K2TlInSb2 (Cm)

This crystal was derived from KInSb (C2/m) by making a 1 + 1 superlattice of In and Al (100) planes (on the ordered crystal's own axes), then replacing Al by Tl.

Method
Our DFT code relaxed the cell in HSE06, with our DFT code's soft PAW datasets, plane waves to 420 eV, Gaussian smearing of 0.02 eV. A copy was also relaxed with r2SCAN (our DFT code) and the machine-learned potential PET-MAD-S 1.6.

Computing times, on virtual CPUs of a shared AMD EPYC server
Method | k-points | One run
HSE06 (our DFT code) | 6×6×3 | 2 min on 2 CPUs
r2SCAN (our DFT code) | 6×6×3 | 74 s on 1 CPU
LAK (VASP) | 6×6×3 | not given
mBEEF (VASP) | 6×6×3 | not given
TPSSh (VASP) | 4×4×2 | not given
PET-MAD-S 1.6 | n/a | under 1 s on 1 CPU
One run is the wall time to compute the 6-atom cell from scratch, at fixed geometry with those k-points, plus any analysis of its bands, orbitals and charges, which differs between methods. Semilocal runs correct the energies, forces and stresses of TPSSh (VASP) for a coarse k-mesh, and a single run's time leaves them out.

Spin-orbit coupling is left out of the properties listed below, though the crystal holds Sb and Tl.

Structure
data_K2TlInSb2
_symmetry_space_group_name_H-M 'Cm'
_symmetry_Int_Tables_number 8
_cell_length_a 11.748
_cell_length_b 4.704
_cell_length_c 8.277
_cell_angle_alpha 90
_cell_angle_beta 100.17
_cell_angle_gamma 90
loop_
_atom_site_label
_atom_site_fract_x
_atom_site_fract_y
_atom_site_fract_z
K1 0.8829 0 0.6776
K2 0.1265 0 0.3221
Tl1 0.6068 0 0.9521
In1 0.3717 0 0.0474
Sb1 0.8286 0 0.2298
Sb2 0.1834 0 0.7709

Stability
At 0 K, PBEsol in the program VASP finds no imaginary vibration at the zone centre.

Properties
Method | Band gap (eV) | Formation energy (eV/atom) | Volume per atom (Å³) | Bulk modulus (GPa)
HSE06 | 0.32 | −0.373 | 37.52 | 19
r2SCAN | 0.21 | −0.434 | 37.33 | 20
PET-MAD-S 1.6 | n/a | −0.454 | 37.24 | 20

In HSE06 the gap is indirect. LDA in our DFT code disagrees on the volume per atom, giving 34.16 Å³. Local-orbital LDA in the program CP2K disagrees on the volume per atom, giving 34.29 Å³.